Trigonal Sb4C3 from first principles

This crystal was modelled from Al4C3 (R-3m) by replacing Al by Sb.

Method
We optimised the atoms and lattice with plane-wave PBEsol in Quantum ESPRESSO, keeping the symmetry. For comparison we relaxed it with the machine-learned potential PET-OMAD-S.

Computing times, on virtual CPUs of a shared server
Method | k-points | One run
PBEsol (Quantum ESPRESSO) | 12×12×12 | 2.8 min on 8 CPUs
PET-OMAD-S | n/a | under 1 s on 1 CPU
One run is the wall time to compute the 7-atom cell from scratch, at fixed geometry with those k-points, plus any analysis of its bands, orbitals and charges, which differs between methods.

The cell's proportions changed by 52% as it relaxed. A machine-learned potential finds that this structure, once disturbed, distorts and gains at least 193 meV per atom. The density of states is a broadened average over interpolated bands, and can be 20% or more from the value at the Fermi level itself. The formation energy's elemental references include diamond-cubic C.

Structure
{"space_group": "R-3m (No. 166, hexagonal axes)", "abc_angstrom": [3.39, 3.39, 38.657], "angles": [90, 90, 120], "sites": [["C", "6c", 0, 0, 0.2367], ["C", "3a", 0, 0, 0], ["Sb", "6c", 0, 0, 0.1227], ["Sb", "6c", 0, 0, 0.2949]]}

Properties
Property | PBEsol | PET-OMAD-S
Formation energy (eV/atom) | 1.151 | 1.170
Volume per atom (Å³) | 18.33 | 18.47
Bulk modulus (GPa) | n/a | 56
Density of states at E_F (states/eV per atom) | 0.25 | n/a
Shear modulus (GPa) | n/a | 34
Debye temperature from elasticity (K) | n/a | 281
Highest phonon at Γ (cm⁻¹) | 552 | 558

It has no band gap in PBEsol, and the states at the Fermi level are mainly Sb p and C p.

Stability
At 0 K, PBEsol finds it unstable, with imaginary vibration at the zone centre (down to 341i cm⁻¹). In PBEsol it is unstable against its elements.